Relaxed structures: Re

In pure Re, one Re atom in 36 was replaced by Zn or Mo. All runs used one cell of 36 atoms, in which the atoms and the lattice relaxed.

Zn substituting for Re in Re (P63/mmc), 1 in 36, relaxed in PBEsol (VASP):
{"group": "P-6m2", "cell": {"a": 8.256, "c": 8.857}, "sites": [["Re", "1b", 0, 0, 0.5], ["Re", "1c", "1/3", "2/3", 0], ["Re", "1d", "1/3", "2/3", 0.5], ["Re", "1e", "2/3", "1/3", 0], ["Re", "1f", "2/3", "1/3", 0.5], ["Re", "6l", 0.0028, 0.3354, 0], ["Re", "6m", 0.0008, 0.3328, 0.5], ["Re", "6n", 0.1109, 0.5554, 0.2506], ["Re", "6n", 0.1112, 0.2224, 0.2513], ["Re", "6n", 0.4453, 0.2226, 0.2487], ["Zn", "1a", 0, 0, 0]]}

Mo substituting for Re in Re (P63/mmc), 1 in 36, relaxed in PBEsol (VASP):
{"group": "P-6m2", "cell": {"a": 8.248, "c": 8.913}, "sites": [["Mo", "1a", 0, 0, 0], ["Re", "1b", 0, 0, 0.5], ["Re", "1c", "1/3", "2/3", 0], ["Re", "1d", "1/3", "2/3", 0.5], ["Re", "1e", "2/3", "1/3", 0], ["Re", "1f", "2/3", "1/3", 0.5], ["Re", "6l", 0.0001, 0.335, 0], ["Re", "6m", 0.3335, 0, 0.5], ["Re", "6n", 0.1115, 0.5557, 0.2499], ["Re", "6n", 0.1115, 0.2229, 0.2524], ["Re", "6n", 0.4441, 0.222, 0.2494]]}

Mo substituting for Re in Re (P63/mmc), 1 in 36, relaxed in r2SCAN (VASP):
{"group": "P-6m2", "cell": {"a": 8.27, "c": 8.955}, "sites": [["Mo", "1a", 0, 0, 0], ["Re", "1b", 0, 0, 0.5], ["Re", "1c", "1/3", "2/3", 0], ["Re", "1d", "1/3", "2/3", 0.5], ["Re", "1e", "2/3", "1/3", 0], ["Re", "1f", "2/3", "1/3", 0.5], ["Re", "6l", 0.0001, 0.3352, 0], ["Re", "6m", 0.3336, 0.0001, 0.5], ["Re", "6n", 0.1115, 0.5557, 0.2499], ["Re", "6n", 0.1115, 0.223, 0.253], ["Re", "6n", 0.4441, 0.222, 0.2491]]}
